Relaxed structures: BaMg2Si2

In BaMg2Si2, every Mg atom was replaced by Al or Zn. Each began in the structure of BaMg2Si2, and the atoms and the lattice relaxed within its symmetry.

BaMg2Si2 (I4/mmm), relaxed in PBEsol (VASP):
{"group": "I4/mmm", "cell": {"a": 4.606, "c": 10.945}, "sites": [["Ba", "2a", 0, 0, 0], ["Mg", "4d", 0, 0.5, 0.25], ["Si", "4e", 0, 0, 0.3886]]}

BaMg2Si2 (I4/mmm), relaxed in LDA (GPAW):
{"group": "I4/mmm", "cell": {"a": 4.565, "c": 10.856}, "sites": [["Ba", "2a", 0, 0, 0], ["Mg", "4d", 0, 0.5, 0.25], ["Si", "4e", 0, 0, 0.3882]]}

BaMg2Si2 (I4/mmm), relaxed in optB88-vdW (CP2K):
{"group": "I4/mmm", "cell": {"a": 4.658, "c": 11.097}, "sites": [["Ba", "2a", 0, 0, 0], ["Mg", "4d", 0, 0.5, 0.25], ["Si", "4e", 0, 0, 0.388]]}

BaAl2Si2 (I4/mmm), relaxed in PBEsol (VASP):
{"group": "I4/mmm", "cell": {"a": 4.245, "c": 11.8}, "sites": [["Al", "4d", 0, 0.5, 0.25], ["Ba", "2a", 0, 0, 0], ["Si", "4e", 0, 0, 0.3709]]}

BaAl2Si2 (I4/mmm), relaxed in LDA (GPAW):
{"group": "I4/mmm", "cell": {"a": 4.234, "c": 11.661}, "sites": [["Al", "4d", 0, 0.5, 0.25], ["Ba", "2a", 0, 0, 0], ["Si", "4e", 0, 0, 0.3704]]}

BaZn2Si2 (I4/mmm), relaxed in PBEsol (VASP):
{"group": "I4/mmm", "cell": {"a": 4.441, "c": 10.012}, "sites": [["Ba", "2a", 0, 0, 0], ["Si", "4e", 0, 0, 0.3791], ["Zn", "4d", 0, 0.5, 0.25]]}

BaZn2Si2 (I4/mmm), relaxed in LDA (GPAW):
{"group": "I4/mmm", "cell": {"a": 4.401, "c": 9.927}, "sites": [["Ba", "2a", 0, 0, 0], ["Si", "4e", 0, 0, 0.3783], ["Zn", "4d", 0, 0.5, 0.25]]}

BaZn2Si2 (I4/mmm), relaxed in optB88-vdW (CP2K):
{"group": "I4/mmm", "cell": {"a": 4.563, "c": 10.213}, "sites": [["Ba", "2a", 0, 0, 0], ["Si", "4e", 0, 0, 0.3799], ["Zn", "4d", 0, 0.5, 0.25]]}

BaZn2Si2 (I4/mmm), held on the lattice of BaMg2Si2, relaxed in PBEsol (VASP):
{"group": "I4/mmm", "cell": {"a": 4.606, "c": 10.944}, "sites": [["Ba", "2a", 0, 0, 0], ["Si", "4e", 0, 0, 0.3795], ["Zn", "4d", 0, 0.5, 0.25]]}

BaZn2Si2 (I4/mmm), held on the lattice of BaMg2Si2, relaxed in LDA (GPAW):
{"group": "I4/mmm", "cell": {"a": 4.565, "c": 10.854}, "sites": [["Ba", "2a", 0, 0, 0], ["Si", "4e", 0, 0, 0.3778], ["Zn", "4d", 0, 0.5, 0.25]]}

BaZn2Si2 (I4/mmm), held on the lattice of BaMg2Si2, relaxed in optB88-vdW (CP2K):
{"group": "I4/mmm", "cell": {"a": 4.658, "c": 11.096}, "sites": [["Ba", "2a", 0, 0, 0], ["Si", "4e", 0, 0, 0.3804], ["Zn", "4d", 0, 0.5, 0.25]]}
